Relaxed structures: HfZr2N3

In HfZr2N3, every Zr atom was replaced by Ti or Nb. Each began in the structure of HfZr2N3, and the atoms and the lattice relaxed within its symmetry.

HfTi2N3 (I4/mmm), relaxed in PBE (VASP):
{"group": "I4/mmm", "cell": {"a": 3.088, "c": 13.136}, "sites": [["Hf", "2a", 0, 0, 0], ["N", "2b", 0, 0, 0.5], ["N", "4e", 0, 0, 0.1674], ["Ti", "4e", 0, 0, 0.3252]]}

HfNb2N3 (I4/mmm), unstable to distortion according to a learned potential, relaxed in PBE (VASP):
{"group": "I4/mmm", "cell": {"a": 3.149, "c": 13.525}, "sites": [["Hf", "2a", 0, 0, 0], ["N", "2b", 0, 0, 0.5], ["N", "4e", 0, 0, 0.1609], ["Nb", "4e", 0, 0, 0.3225]]}

HfNb2N3 (I4/mmm), held on the lattice of HfZr2N3, relaxed in PBE (VASP) (doubtful):
{"group": "I4/mmm", "cell": {"a": 3.235, "c": 13.741}, "sites": [["Hf", "2a", 0, 0, 0], ["N", "2b", 0, 0, 0.5], ["N", "4e", 0, 0, 0.1605], ["Nb", "4e", 0, 0, 0.3215]]}
